TlBiSeTe (R3m)

The starting structure is that of TlBiTe2 (R-3m), with 1/2 of the Te replaced by Se in one ordered arrangement.

How was it computed?
LDA: plane-wave DFT (GPAW), gave the structure
HSEsol: hybrid DFT (VASP), at the LDA geometry
PET-OMAD-S: machine-learned potential, relaxed for itself
GLLB-SC: DFT with a model potential (GPAW), at the LDA geometry

Computing times, on virtual CPUs of a shared server
Method | k-points | One run
LDA (GPAW) | 8×8×8 | 4.2 min on 2 CPUs
GLLB-SC (GPAW) | 8×8×8 | 2.2 min on 2 CPUs
HSEsol (VASP) | 4×4×4 | not given
PET-OMAD-S | n/a | under 1 s on 1 CPU
One run is the wall time to compute the 4-atom cell from scratch, at fixed geometry with those k-points, plus any analysis of its bands, orbitals and charges, which differs between methods.

Spin-orbit coupling is left out of the properties listed below, though the crystal holds Bi, Te and Tl.

Where are the atoms?
The crystal is trigonal (R3m). Its primitive cell in POSCAR format:
TlBiSeTe
1.0
2.1641 -3.7483 0
2.1641 3.7483 0
-2.1641 1.2494 7.3674
Se Te Tl Bi
1 1 1 1
Direct
0.4895 0.7448 0.2343
0.5151 0.2575 0.7726
0.985 0.4925 0.4775
0.0104 0.0052 0.0155

Tl has 3 Se at 3.08 and 3 Te at 3.31 Å; Bi has 3 Se at 2.97 and 3 Te at 3.07 Å.

What does the calculation predict?
Property | Method and value
Band gap (eV) | LDA gives 0.16, HSEsol gives 0.25, GLLB-SC gives 0.48
Formation energy (eV/atom) | LDA gives −0.321, PET-OMAD-S gives −0.347
Volume per atom (Å³) | LDA gives 29.88, PET-OMAD-S gives 31.05
Bulk modulus (GPa) | PET-OMAD-S gives 35
Harmonic-mean electron mass (m_e) | GLLB-SC gives 0.142
Harmonic-mean hole mass (m_e) | GLLB-SC gives 0.12
Highest TO phonon at Γ (cm⁻¹) | LDA gives 126, PET-OMAD-S gives 126

The LDA gap is so narrow that the bands may be crossed or inverted.

What is known of its stability?
At 0 K, LDA finds no imaginary vibration at the zone centre.